Crystal record: Mg2Cu3Si (R-3m)

This crystal was derived from Mg2Ni3As (R-3m; itself a constructed crystal) by replacing Ni by Cu, then replacing As by Si.

Method
Structure relaxed by r2SCAN in our DFT code. Relaxed separately: the hybrid HSE06 (our DFT code), PBEsol (our DFT code) and the machine-learned potential MACE-MPA-0.

Computing times, on virtual CPUs of a shared AMD EPYC server
Method | k-points | One run
r2SCAN (our DFT code) | 10×10×10 | 51 s on 1 CPU
PBEsol (our DFT code) | 10×10×10 | 35 s on 1 CPU
r2SCAN-L (VASP) | 10×10×10 | not given
r2SCAN+D3(BJ)-ATM (our DFT code) | 10×10×10 | 29 s on 1 CPU
HISS (our DFT code) | 8×8×8 | 44 s on 6 CPUs
HSE06 (our DFT code) | 8×8×8 | 40 s on 6 CPUs
MACE-MPA-0 | n/a | under 1 s on 1 CPU
One run is the wall time to compute the 6-atom cell from scratch, at fixed geometry with those k-points, plus any analysis of its bands, orbitals and charges, which differs between methods.

HSE06 tends to make a metal's bands too wide and its moments too large, so a GGA is often nearer to measurement. The density of states is a broadened average over interpolated bands, and can be 20% or more from the value at the Fermi level itself.

Structure
The crystal is trigonal (R-3m). Its primitive cell in POSCAR format:
Mg2Cu3Si
1.0
2.4894 1.4373 3.9027
-2.4894 1.4373 3.9027
0 -2.8745 3.9027
Mg Cu Si
2 3 1
Direct
0.3745 0.3745 0.3745
0.6255 0.6255 0.6255
0 0 0.5
0.5 0 0
0 0.5 0
0 0 0

Properties
Formation energy (eV/atom): r2SCAN gives −0.222, HSE06 gives −0.215, PBEsol gives −0.244, MACE-MPA-0 gives −0.229
Volume per atom (Å³): r2SCAN gives 13.96, HSE06 gives 14.35, PBEsol gives 13.87, MACE-MPA-0 gives 14.45
Bulk modulus (GPa): PBEsol gives 111, MACE-MPA-0 gives 96
Density of states at E_F (states/eV per atom): r2SCAN gives 0.23, HSE06 gives 0.23, PBEsol gives 0.24
Highest phonon at Γ (cm⁻¹): r2SCAN gives 382, HSE06 gives 368, PBEsol gives 385, MACE-MPA-0 gives 375

It has no band gap in r2SCAN. It has none in HISS or HSE06 either.

Experiment
A sample of this composition has been made, with a cell that fits P63/mmc (quoted by Zhao et al., 2016).

Stability
At 0 K, r2SCAN finds no imaginary vibration at the zone centre.